Relaxed structures: YMn2Ge2

One point defect at a time was put into YMn2Ge2: Ge vacancy; Y vacancy. The perfect cell has 25 atoms. Its lattice was held, and the atoms relaxed.

A neutral Ge vacancy in YMn2Ge2 (I4/mmm), 25-atom cell, spin-polarized, relaxed in r2SCAN:
{"group": "I4", "cell": {"a": 9.127, "c": 10.976}, "sites": [["Ge", "2a", 0, 0, 0.8135], ["Ge", "8c", 0.0994, 0.2999, 0.2857], ["Ge", "8c", 0.1043, 0.3004, 0.512], ["Mn", "4b", 0, 0.5, 0.1472], ["Mn", "8c", 0.0955, 0.8042, 0.6522], ["Mn", "8c", 0.0976, 0.8079, 0.1476], ["Y", "2a", 0, 0, 0.398], ["Y", "8c", 0.101, 0.3041, 0.8962]]}

A neutral Ge vacancy in YMn2Ge2 (I4/mmm), 25-atom cell, spin-polarized, relaxed in PBEsol:
{"group": "I4", "cell": {"a": 8.687, "c": 10.669}, "sites": [["Ge", "2a", 0, 0, 0.7881], ["Ge", "8c", 0.0993, 0.2997, 0.2802], ["Ge", "8c", 0.1038, 0.3004, 0.5205], ["Mn", "4b", 0, 0.5, 0.1497], ["Mn", "8c", 0.0959, 0.8101, 0.1469], ["Mn", "8c", 0.0974, 0.8001, 0.6515], ["Y", "2a", 0, 0, 0.4006], ["Y", "8c", 0.099, 0.2997, 0.899]]}

A neutral Y vacancy in YMn2Ge2 (I4/mmm), 25-atom cell, spin-polarized, relaxed in r2SCAN:
{"group": "I4/m", "cell": {"a": 9.127, "c": 10.976}, "sites": [["Ge", "4e", 0, 0, 0.3853], ["Ge", "16i", 0.0991, 0.3, 0.1123], ["Mn", "4d", 0, 0.5, 0.25], ["Mn", "16i", 0.1004, 0.799, 0.2501], ["Y", "8h", 0.1035, 0.3011, 0.5]]}

A neutral Y vacancy in YMn2Ge2 (I4/mmm), 25-atom cell, spin-polarized, relaxed in PBEsol:
{"group": "I4/m", "cell": {"a": 8.687, "c": 10.669}, "sites": [["Ge", "4e", 0, 0, 0.3802], ["Ge", "16i", 0.0965, 0.2932, 0.1193], ["Mn", "4d", 0, 0.5, 0.25], ["Mn", "16i", 0.1012, 0.7983, 0.2534], ["Y", "8h", 0.0985, 0.3019, 0.5]]}
